Crystal record: TiTaGe2 (P4/mmm)

This crystal was derived from TiTaAl2 (P4/mmm; itself made from TiAl by substitution) by replacing Al by Ge.

The geometry is from PBE (GPAW, 550 eV cutoff) under symmetry constraints.

Computing times, on virtual CPUs of a shared server
Method | k-points | One run
PBE (GPAW) | 13×13×5 | 83 s on 2 CPUs
SCAN (VASP) | 13×13×5 | not given
One run is the wall time to compute the 4-atom cell from scratch, at fixed geometry with those k-points, plus any analysis of its bands, orbitals and charges, which differs between methods.

A machine-learned potential finds that this structure, once disturbed, distorts and gains at least 132 meV per atom. The plasma energy is the unscreened one, from the bands' slopes on the Fermi surface, which was sampled on a fine grid of its own, and not on the k-mesh. It is not the plasmon's energy, which is shifted by transitions between bands. Among metals that have been measured, Drude fits to optical data mostly come within 10% of such values for simple and noble metals. They are up to about 40% lower for transition metals and their compounds, and lower still for strongly correlated ones. The mean over directions is a root mean square. Spin-orbit coupling can matter with Ta: in tests on metals with 5d elements, it lowered the plasma energy by 5% typically and 17% at most. The product ρλ of resistivity and mean free path follows from the Fermi surface alone, which was sampled on a fine grid of its own, and not on the k-mesh. It assumes one mean free path λ for all electrons, and gives neither ρ nor λ by itself. The smaller it is, the less resistivity a thin film's or wire's surfaces add. As a guide to real films it is rough: among metals that have been measured, fits to resistivity against thickness match it for some, and are larger for most, at times tenfold. The mean over directions is a harmonic one. Spin-orbit coupling can matter with Ta: in tests on W and Pt, it raised ρλ by 10 to 25%.

The crystal is tetragonal (P4/mmm). Its primitive cell in extended XYZ format, in Å:
4
Lattice="2.9517 0 0 0 2.9517 0 0 0 7.5363" pbc="T T T"
Ge 0 0 5.608
Ge 0 0 1.928
Ti 1.476 1.476 3.768
Ta 1.476 1.476 0

Property | PBE
Formation energy (eV/atom) | −0.162
Volume per atom (Å³) | 16.41
Drude plasma energy (mean over directions), in eV | 6.03
Resistivity times mean free path, ρλ (mean over directions), in 10⁻¹⁶ Ω m² | 7.84

It has no band gap in PBE, and the states at the Fermi level are mainly Ti d and Ta d.